Computed properties of Ca3MgTi4O12 (Pm)

Ca3MgTi4O12 was modelled from CaTiO3 (Pnma) by replacing 25% of the Ca by Mg in an ordered pattern.

Method
Structure relaxed by HSE06 in the program VASP. Relaxed separately: r2SCAN (VASP) and the machine-learned potential MACE-MPA-0.

Computing times, on virtual CPUs of a shared Intel Xeon server
Method | k-points | One run
HSE06 (VASP) | 3×2×3 | 27 min on 16 CPUs
r2SCAN (VASP) | 4×3×4 | 4.9 min on 2 CPUs
rSCAN (VASP) | 4×3×4 | 6.4 min on 2 CPUs
DD-RSH-CAM (VASP) | 2×2×2 | 4.5 min on 16 CPUs
MACE-MPA-0 | n/a | under 1 s on 1 CPU
One run is the wall time to compute the 20-atom cell from scratch, at fixed geometry with those k-points, plus any analysis of its bands, orbitals and charges, which differs between methods. One run of DD-RSH-CAM (VASP) leaves out the run for its permittivity. Semilocal runs correct the energies, forces and stresses of HSE06 (VASP) for a coarse k-mesh, and a single run's time leaves them out.

The HSE06 k-mesh is coarse, which can put its gap about 0.1 eV off.

Structure
The crystal is monoclinic (Pm). Its primitive cell in extended XYZ format, in Å:
20
Lattice="5.4245 0 -0.0572 0 7.5798 0 -0.0563 0 5.2994" pbc="T T T"
O 2.342 1.895 2.961
O 2.859 5.685 2.204
O 0.025 5.685 0.387
O 5.324 1.895 4.67
O 1.112 4.142 3.692
O 4.442 3.329 1.565
O 1.666 3.569 0.983
O 3.786 4.03 4.172
O 3.786 7.339 4.172
O 1.666 0.221 0.983
O 4.442 0.461 1.565
O 1.112 7.227 3.692
Mg 0.133 1.895 2.718
Ca 5.116 5.685 2.681
Ca 2.412 5.685 5.228
Ca 2.948 1.895 0.004
Ti 5.408 0.037 0.025
Ti 2.587 7.572 2.67
Ti 2.587 3.798 2.67
Ti 5.408 3.753 0.025

Stability
At 0 K, MACE-MPA-0 finds no imaginary vibration in a supercell of 80 atoms.

Properties
Property | HSE06 | r2SCAN | MACE-MPA-0
Band gap (eV) | 4.04 | 2.86 | n/a
Formation energy (eV/atom) | −3.239 | −3.402 | −3.218
Volume per atom (Å³) | 10.89 | 10.94 | 11.30
Bulk modulus (GPa) | n/a | n/a | 137

In HSE06 the gap is direct; the valence edge is mainly O p; the conduction edge is mainly Ti d. The force field rigid-ion Morse disagrees on the bulk modulus, giving 182 GPa. The hybrid DD-RSH-CAM in the program VASP disagrees on the band gap, giving 5.07 eV.